Trigonal Ti4MoW3C4N4 from first principles

Ti4MoW3C4N4 was derived from TiWCN (P3m1; itself made from NbN by substitution) by replacing 25% of the W by Mo in an ordered pattern.

How was it computed?
Structure relaxed by PBE in the program VASP. Relaxed separately: the machine-learned potential MACE-MPA-0.

Computing times, on virtual CPUs of a shared server
Method | k-points | One run
PBE (VASP) | 5×6×6 | 3.1 min on 8 CPUs
MACE-MPA-0 | n/a | under 1 s on 1 CPU
One run is the wall time to compute the 16-atom cell from scratch, at fixed geometry with those k-points, plus any analysis of its bands, orbitals and charges, which differs between methods.

The formation energy's elemental references include diamond-cubic C. Bulk Ti4MoW3C4N4 was computed with parallel spins. At its relaxed geometry under PBE, the lower of two antiparallel starts ends within 15 meV per magnetic atom, so the true order is left open.

Where are the atoms?
The crystal is trigonal (P3m1). Its primitive cell in POSCAR format:
Ti4MoW3C4N4
1.0
0 0 -5.6053
2.9151 -5.0491 0
-5.8302 0 0
C N Ti Mo W
4 4 4 1 3
Direct
0.5076 0.6663 0.8337
0.5076 0.6663 0.3326
0.5076 0.1674 0.8337
0.5079 0.1667 0.3333
0.9938 0.6658 0.8342
0.9938 0.6658 0.3316
0.9938 0.1684 0.8342
0.9931 0.1667 0.3333
0.2506 0.8333 0.6667
0.2508 0.8333 0.1666
0.2508 0.3334 0.6667
0.2508 0.3334 0.1666
0.7486 0.8333 0.6667
0.7476 0.8325 0.1663
0.7476 0.3337 0.6675
0.7476 0.3337 0.1663

What does the calculation predict?
Formation energy (eV/atom): PBE gives −0.677, MACE-MPA-0 gives −0.622
Spin moment per atom (μB): PBE gives 0.21
Volume per atom (Å³): PBE gives 10.31, MACE-MPA-0 gives 10.12
Bulk modulus (GPa): MACE-MPA-0 gives 291

It has no band gap in PBE, and the states at the Fermi level are mainly Ti d.

What is known of its stability?
At 0 K, MACE-MPA-0 finds no imaginary vibration at the zone centre.